Orthorhombic YVCoCu from first principles

YVCoCu was derived from YVCoAu (Amm2; itself made from ZrNi by substitution) by replacing Au by Cu.

We optimised the atoms and lattice with plane-wave PBE in GPAW, keeping the symmetry. For comparison we relaxed it with the machine-learned potential SevenNet-0.

Computing times, on virtual CPUs of a shared server
Method | k-points | One run
PBE (GPAW) | 9×13×13 | 92 s on 8 CPUs
SevenNet-0 | n/a | under 1 s on 1 CPU
One run is the wall time to compute the 4-atom cell from scratch, at fixed geometry with those k-points, plus any analysis of its bands, orbitals and charges, which differs between methods.

A machine-learned potential finds that this structure, once disturbed, distorts and gains at least 10 meV per atom. The density of states is a broadened average over interpolated bands, and can be 20% or more from the value at the Fermi level itself. The properties listed below are for a state with no moment on Co. The Fermi velocity is from interpolated bands, which at times puts it 10 to 20% too low.

Formation energy (eV/atom): PBE gives 0.082, SevenNet-0 gives 0.105
Volume per atom (Å³): PBE gives 17.27, SevenNet-0 gives 17.16
Density of states at E_F (states/eV per atom): PBE gives 0.75
Mean Fermi velocity (10⁵ m/s): PBE gives 1.8

It has no band gap in PBE, and the states at the Fermi level are mainly V d and Co d.

At 0 K, SevenNet-0 finds almost no stiffness against one strain. In PBE it is unstable against its elements.

The crystal is orthorhombic (Amm2). Its primitive cell in extended XYZ format, in Å:
4
Lattice="4.2512 0 0 0 1.5984 5.0842 0 -1.5984 5.0842" pbc="T T T"
V 0 0 3.949
Co 0 0 0.425
Y 2.126 0 6.621
Cu 2.126 0 9.342